Relaxed structures: YTaAl

One point defect at a time was put into YTaAl: Al vacancy; Ta-on-Al antisite; Y vacancy. The perfect cell has 24 atoms. Its lattice was held, and the atoms relaxed.

YTaAl (P4/nmm), relaxed in PBEsol (our DFT code):
{"group": "P4/nmm", "origin": 2, "cell": {"a": 4.053, "c": 8.021}, "sites": [["Al", "2c", 0.25, 0.25, 0.7593], ["Ta", "2a", 0.25, 0.75, 0], ["Y", "2c", 0.25, 0.25, 0.3422]]}

YTaAl (P4/nmm), relaxed in r2SCAN+SOC (our DFT code):
{"group": "P4/nmm", "origin": 2, "cell": {"a": 4.099, "c": 8.082}, "sites": [["Al", "2c", 0.25, 0.25, 0.7615], ["Ta", "2a", 0.25, 0.75, 0], ["Y", "2c", 0.25, 0.25, 0.339]]}

YTaAl (P4/nmm), relaxed in rev-vdW-DF2 (CP2K):
{"group": "P4/nmm", "origin": 2, "cell": {"a": 4.083, "c": 8.041}, "sites": [["Al", "2c", 0.25, 0.25, 0.7579], ["Ta", "2a", 0.25, 0.75, 0], ["Y", "2c", 0.25, 0.25, 0.3428]]}

A neutral Al vacancy in YTaAl (P4/nmm), 24-atom cell, relaxed in r2SCAN (our DFT code):
{"group": "I4mm", "cell": {"a": 8.196, "c": 16.184}, "sites": [["Al", "2a", 0, 0, 0.877], ["Al", "4b", 0, 0.5, 0.3807], ["Al", "8c", 0.2496, 0.2496, 0.1188], ["Ta", "8d", 0, 0.2485, 0.5003], ["Ta", "8d", 0, 0.2486, 0.999], ["Y", "2a", 0, 0, 0.163], ["Y", "2a", 0, 0, 0.6697], ["Y", "4b", 0, 0.5, 0.1726], ["Y", "8c", 0.2423, 0.2423, 0.3329]]}

A neutral Al vacancy in YTaAl (P4/nmm), 24-atom cell, relaxed in PBEsol (our DFT code):
{"group": "I4mm", "cell": {"a": 8.105, "c": 16.042}, "sites": [["Al", "2a", 0, 0, 0.875], ["Al", "4b", 0, 0.5, 0.3796], ["Al", "8c", 0.2498, 0.2498, 0.6199], ["Ta", "8d", 0, 0.2481, 0.4999], ["Ta", "8d", 0, 0.2485, 0.999], ["Y", "2a", 0, 0, 0.1637], ["Y", "2a", 0, 0, 0.6719], ["Y", "4b", 0, 0.5, 0.1742], ["Y", "8c", 0.2386, 0.2386, 0.3317]]}

A neutral Al vacancy in YTaAl (P4/nmm), 24-atom cell, relaxed in r2SCAN+SOC (our DFT code):
{"group": "I4mm", "cell": {"a": 8.199, "c": 16.163}, "sites": [["Al", "2a", 0, 0, 0.8774], ["Al", "4b", 0, 0.5, 0.3807], ["Al", "8c", 0.2496, 0.2496, 0.1188], ["Ta", "8d", 0, 0.2484, 0.5003], ["Ta", "8d", 0, 0.249, 0.9991], ["Y", "2a", 0, 0, 0.1631], ["Y", "2a", 0, 0, 0.6696], ["Y", "4b", 0, 0.5, 0.1724], ["Y", "8c", 0.2429, 0.2429, 0.3329]]}

A neutral Al vacancy in YTaAl (P4/nmm), 24-atom cell, relaxed in rev-vdW-DF2 (CP2K):
{"group": "I4mm", "cell": {"a": 8.166, "c": 16.081}, "sites": [["Al", "2a", 0, 0, 0.8744], ["Al", "4b", 0, 0.5, 0.379], ["Al", "8c", 0.2497, 0.2497, 0.6205], ["Ta", "8d", 0, 0.2482, 0.4998], ["Ta", "8d", 0, 0.2485, 0.9991], ["Y", "2a", 0, 0, 0.1648], ["Y", "2a", 0, 0, 0.6723], ["Y", "4b", 0, 0.5, 0.1743], ["Y", "8c", 0.2387, 0.2387, 0.3311]]}

A neutral Ta-on-Al antisite in YTaAl (P4/nmm), 24-atom cell, relaxed in r2SCAN (our DFT code):
{"group": "I4mm", "cell": {"a": 8.196, "c": 16.184}, "sites": [["Al", "2a", 0, 0, 0.8808], ["Al", "4b", 0, 0.5, 0.3814], ["Al", "8c", 0.2475, 0.2475, 0.6188], ["Ta", "2a", 0, 0, 0.3814], ["Ta", "8d", 0, 0.2483, 0.0009], ["Ta", "8d", 0, 0.2499, 0.4978], ["Y", "2a", 0, 0, 0.1714], ["Y", "2a", 0, 0, 0.6739], ["Y", "4b", 0, 0.5, 0.1736], ["Y", "8c", 0.2497, 0.2497, 0.3282]]}

A neutral Ta-on-Al antisite in YTaAl (P4/nmm), 24-atom cell, relaxed in PBEsol (our DFT code):
{"group": "I4mm", "cell": {"a": 8.105, "c": 16.042}, "sites": [["Al", "2a", 0, 0, 0.8797], ["Al", "4b", 0, 0.5, 0.3803], ["Al", "8c", 0.2474, 0.2474, 0.62], ["Ta", "2a", 0, 0, 0.3796], ["Ta", "8d", 0, 0.2487, 0.001], ["Ta", "8d", 0, 0.25, 0.4977], ["Y", "2a", 0, 0, 0.1734], ["Y", "2a", 0, 0, 0.6753], ["Y", "4b", 0, 0.5, 0.1742], ["Y", "8c", 0.249, 0.249, 0.327]]}

A neutral Ta-on-Al antisite in YTaAl (P4/nmm), 24-atom cell, relaxed in r2SCAN+SOC (our DFT code):
{"group": "I4mm", "cell": {"a": 8.199, "c": 16.163}, "sites": [["Al", "2a", 0, 0, 0.8813], ["Al", "4b", 0, 0.5, 0.3814], ["Al", "8c", 0.2474, 0.2474, 0.6187], ["Ta", "2a", 0, 0, 0.381], ["Ta", "8d", 0, 0.2486, 0.001], ["Ta", "8d", 0, 0.2497, 0.4976], ["Y", "2a", 0, 0, 0.1715], ["Y", "2a", 0, 0, 0.6741], ["Y", "4b", 0, 0.5, 0.1735], ["Y", "8c", 0.2499, 0.2499, 0.8283]]}

A neutral Ta-on-Al antisite in YTaAl (P4/nmm), 24-atom cell, relaxed in rev-vdW-DF2 (CP2K):
{"group": "I4mm", "cell": {"a": 8.166, "c": 16.081}, "sites": [["Al", "2a", 0, 0, 0.8795], ["Al", "4b", 0, 0.5, 0.3797], ["Al", "8c", 0.2473, 0.2473, 0.6205], ["Ta", "2a", 0, 0, 0.3795], ["Ta", "8d", 0, 0.2488, 0.0011], ["Ta", "8d", 0, 0.2501, 0.4976], ["Y", "2a", 0, 0, 0.1736], ["Y", "2a", 0, 0, 0.6758], ["Y", "4b", 0, 0.5, 0.1746], ["Y", "8c", 0.2499, 0.2499, 0.3265]]}

A neutral Y vacancy in YTaAl (P4/nmm), 24-atom cell, relaxed in r2SCAN (our DFT code):
{"group": "I4mm", "cell": {"a": 8.196, "c": 16.184}, "sites": [["Al", "2a", 0, 0, 0.39], ["Al", "2a", 0, 0, 0.879], ["Al", "4b", 0, 0.5, 0.3793], ["Al", "8c", 0.2363, 0.2363, 0.121], ["Ta", "8d", 0, 0.2506, 0.9969], ["Ta", "8d", 0, 0.2551, 0.5011], ["Y", "2a", 0, 0, 0.669], ["Y", "4b", 0, 0.5, 0.1691], ["Y", "8c", 0.2486, 0.2486, 0.3296]]}

A neutral Y vacancy in YTaAl (P4/nmm), 24-atom cell, relaxed in PBEsol (our DFT code):
{"group": "I4mm", "cell": {"a": 8.105, "c": 16.042}, "sites": [["Al", "2a", 0, 0, 0.3897], ["Al", "2a", 0, 0, 0.8758], ["Al", "4b", 0, 0.5, 0.3784], ["Al", "8c", 0.2323, 0.2323, 0.1226], ["Ta", "8d", 0, 0.2498, 0.9958], ["Ta", "8d", 0, 0.2558, 0.5026], ["Y", "2a", 0, 0, 0.6691], ["Y", "4b", 0, 0.5, 0.1704], ["Y", "8c", 0.2474, 0.2474, 0.3283]]}

A neutral Y vacancy in YTaAl (P4/nmm), 24-atom cell, relaxed in r2SCAN+SOC (our DFT code):
{"group": "I4mm", "cell": {"a": 8.199, "c": 16.163}, "sites": [["Al", "2a", 0, 0, 0.3901], ["Al", "2a", 0, 0, 0.8791], ["Al", "4b", 0, 0.5, 0.3793], ["Al", "8c", 0.2367, 0.2367, 0.1209], ["Ta", "8d", 0, 0.2505, 0.997], ["Ta", "8d", 0, 0.2552, 0.501], ["Y", "2a", 0, 0, 0.6691], ["Y", "4b", 0, 0.5, 0.1691], ["Y", "8c", 0.2488, 0.2488, 0.3296]]}

A neutral Y vacancy in YTaAl (P4/nmm), 24-atom cell, relaxed in rev-vdW-DF2 (CP2K):
{"group": "I4mm", "cell": {"a": 8.166, "c": 16.081}, "sites": [["Al", "2a", 0, 0, 0.3885], ["Al", "2a", 0, 0, 0.8756], ["Al", "4b", 0, 0.5, 0.3777], ["Al", "8c", 0.2332, 0.2332, 0.1234], ["Ta", "8d", 0, 0.25, 0.9962], ["Ta", "8d", 0, 0.2554, 0.502], ["Y", "2a", 0, 0, 0.6697], ["Y", "4b", 0, 0.5, 0.1707], ["Y", "8c", 0.2476, 0.2476, 0.328]]}
